Orthorhombic Ag5Zn from first principles

Ag5Zn was built from Ag5Cu (Pmmm) by replacing Cu by Zn.

Structure relaxed by r2SCAN in a DFT program. Relaxed separately: the hybrid HSE06, PBEsol and the machine-learned potential MACE-MPA-0.

Computing times, on virtual CPUs of a shared Intel Xeon server
Method | k-points | One run
r2SCAN | 13×9×4 | 2.2 min on 1 CPU
PBEsol | 13×9×4 | 92 s on 1 CPU
r2SCAN+SOC | 13×9×4 | 2.7 min on 2 CPUs
HSE06 | 11×7×3 | 99 s on 4 CPUs
MACE-MPA-0 | n/a | 1.1 s on 1 CPU
One run is the wall time to compute the 6-atom cell from scratch, at fixed geometry with those k-points, plus any analysis of its bands, orbitals and charges, which differs between methods.

HSE06 tends to make a metal's bands too wide and its moments too large, so a GGA is often nearer to measurement. The density of states is a broadened average over interpolated bands, and can be 20% or more from the value at the Fermi level itself.

Orthorhombic, Pmmm (No. 47), with a = 2.892 Å, b = 4.028 Å, c = 8.639 Å
Zn 1a (0, 0, 0)
Ag 1h (1/2, 1/2, 1/2), 2q (0, 0, 0.329), 2t (1/2, 1/2, 0.160)

At 0 K, r2SCAN finds no imaginary vibration at the zone centre.

Property | r2SCAN | HSE06 | PBEsol | MACE-MPA-0
Formation energy (eV/atom) | −0.006 | −0.018 | −0.021 | −0.015
Volume per atom (Å³) | 16.77 | 17.20 | 16.23 | 17.49
Bulk modulus (GPa) | n/a | n/a | 117 | 80
Density of states at E_F (states/eV per atom) | 0.23 | 0.23 | 0.24 | n/a
Shear modulus (GPa) | n/a | n/a | 25 | 21
Debye temperature from elasticity (K) | n/a | n/a | 206 | 190
Highest phonon at Γ (cm⁻¹) | 164 | 158 | 176 | 148

It has no band gap in r2SCAN, and the states at the Fermi level are mainly Ag s and Ag p. It has none in HSE06 either.